Relaxed structures: YAgS2

In YAgS2, one Ag atom in 9 was replaced by Zn or Cd. All runs used one cell of 36 atoms, in which the atoms and the lattice relaxed.

YAgS2 (P3m1), relaxed in r2SCAN+D3(BJ):
{"group": "P3m1", "cell": {"a": 4.011, "c": 6.589}, "sites": [["Ag", "1a", 0, 0, 0.9978], ["S", "1a", 0, 0, 0.6259], ["S", "1b", "1/3", "2/3", 0.182], ["Y", "1c", "2/3", "1/3", 0.4181]]}

Zn substituting for Ag in YAgS2 (P3m1), 1 in 9, relaxed in r2SCAN:
{"group": "R3m", "cell": {"a": 12.048, "c": 19.846}, "sites": [["Ag", "3a", 0, 0, 0.3332], ["Ag", "3a", 0, 0, 0.664], ["Ag", "18c", 0.0009, 0.3364, 0.3328], ["S", "3a", 0, 0, 0.2095], ["S", "3a", 0, 0, 0.54], ["S", "3a", 0, 0, 0.8844], ["S", "9b", 0.1037, 0.2075, 0.0551], ["S", "9b", 0.1086, 0.5543, 0.0593], ["S", "9b", 0.1101, 0.2203, 0.7299], ["S", "18c", 0.0038, 0.3346, 0.2087], ["Y", "9b", 0.2207, 0.1103, 0.4698], ["Y", "9b", 0.2215, 0.4429, 0.8083], ["Y", "9b", 0.2218, 0.4435, 0.4747], ["Zn", "3a", 0, 0, 0.0002]]}

Zn substituting for Ag in YAgS2 (P3m1), 1 in 9, relaxed in PBEsol:
{"group": "R3m", "cell": {"a": 11.956, "c": 19.286}, "sites": [["Ag", "3a", 0, 0, 0.3361], ["Ag", "3a", 0, 0, 0.6676], ["Ag", "18c", 0.0026, 0.3354, 0.6695], ["S", "3a", 0, 0, 0.2102], ["S", "3a", 0, 0, 0.541], ["S", "3a", 0, 0, 0.8816], ["S", "9b", 0.1036, 0.2071, 0.0539], ["S", "9b", 0.1091, 0.5546, 0.0565], ["S", "9b", 0.1106, 0.2211, 0.7267], ["S", "18c", 0.0035, 0.3356, 0.2096], ["Y", "9b", 0.2208, 0.1104, 0.4693], ["Y", "9b", 0.221, 0.4419, 0.8083], ["Y", "9b", 0.2213, 0.4425, 0.4722], ["Zn", "3a", 0, 0, 0.9994]]}

Zn substituting for Ag in YAgS2 (P3m1), 1 in 9, relaxed in r2SCAN+D3(BJ):
{"group": "R3m", "cell": {"a": 11.978, "c": 19.725}, "sites": [["Ag", "3a", 0, 0, 0.3336], ["Ag", "3a", 0, 0, 0.664], ["Ag", "18c", 0.0003, 0.3363, 0.3331], ["S", "3a", 0, 0, 0.2099], ["S", "3a", 0, 0, 0.5401], ["S", "3a", 0, 0, 0.8845], ["S", "9b", 0.1038, 0.2076, 0.0548], ["S", "9b", 0.1084, 0.5542, 0.0586], ["S", "9b", 0.1101, 0.2202, 0.7295], ["S", "18c", 0.004, 0.3348, 0.209], ["Y", "9b", 0.2208, 0.1104, 0.4695], ["Y", "9b", 0.2214, 0.4428, 0.8084], ["Y", "9b", 0.2217, 0.4435, 0.4746], ["Zn", "3a", 0, 0, 0.0002]]}

Cd substituting for Ag in YAgS2 (P3m1), 1 in 9, relaxed in r2SCAN:
{"group": "R3m", "cell": {"a": 12.056, "c": 20.092}, "sites": [["Ag", "3a", 0, 0, 0.3314], ["Ag", "3a", 0, 0, 0.666], ["Ag", "18c", 0.0025, 0.3337, 0.3317], ["Cd", "3a", 0, 0, 0.9958], ["S", "3a", 0, 0, 0.2094], ["S", "3a", 0, 0, 0.5428], ["S", "3a", 0, 0, 0.8739], ["S", "9b", 0.1088, 0.2175, 0.0608], ["S", "9b", 0.1093, 0.5547, 0.3947], ["S", "9b", 0.1105, 0.221, 0.3939], ["S", "18c", 0.0009, 0.3358, 0.2089], ["Y", "9b", 0.2206, 0.1103, 0.473], ["Y", "9b", 0.2209, 0.4417, 0.8097], ["Y", "9b", 0.2213, 0.4426, 0.4705]]}

Cd substituting for Ag in YAgS2 (P3m1), 1 in 9, relaxed in PBEsol:
{"group": "R3m", "cell": {"a": 11.971, "c": 19.488}, "sites": [["Ag", "3a", 0, 0, 0.3345], ["Ag", "3a", 0, 0, 0.6694], ["Ag", "18c", 0.0008, 0.3334, 0.0018], ["Cd", "3a", 0, 0, 0.9958], ["S", "3a", 0, 0, 0.2099], ["S", "3a", 0, 0, 0.5435], ["S", "3a", 0, 0, 0.8721], ["S", "9b", 0.1087, 0.2173, 0.0592], ["S", "9b", 0.1094, 0.5547, 0.392], ["S", "9b", 0.1106, 0.2212, 0.3907], ["S", "18c", 0.0012, 0.3368, 0.2098], ["Y", "9b", 0.2201, 0.1101, 0.4719], ["Y", "9b", 0.2203, 0.4405, 0.8097], ["Y", "9b", 0.2206, 0.4412, 0.4686]]}

Cd substituting for Ag in YAgS2 (P3m1), 1 in 9, relaxed in r2SCAN+D3(BJ):
{"group": "R3m", "cell": {"a": 11.989, "c": 19.965}, "sites": [["Ag", "3a", 0, 0, 0.3317], ["Ag", "3a", 0, 0, 0.6664], ["Ag", "18c", 0.0004, 0.3354, 0.9987], ["Cd", "3a", 0, 0, 0.9958], ["S", "3a", 0, 0, 0.2097], ["S", "3a", 0, 0, 0.5431], ["S", "3a", 0, 0, 0.874], ["S", "9b", 0.1087, 0.2175, 0.0606], ["S", "9b", 0.1091, 0.5545, 0.3941], ["S", "9b", 0.1105, 0.221, 0.3934], ["S", "18c", 0.0009, 0.3361, 0.2093], ["Y", "9b", 0.2206, 0.1103, 0.473], ["Y", "9b", 0.2208, 0.4416, 0.8098], ["Y", "9b", 0.2213, 0.4426, 0.4701]]}
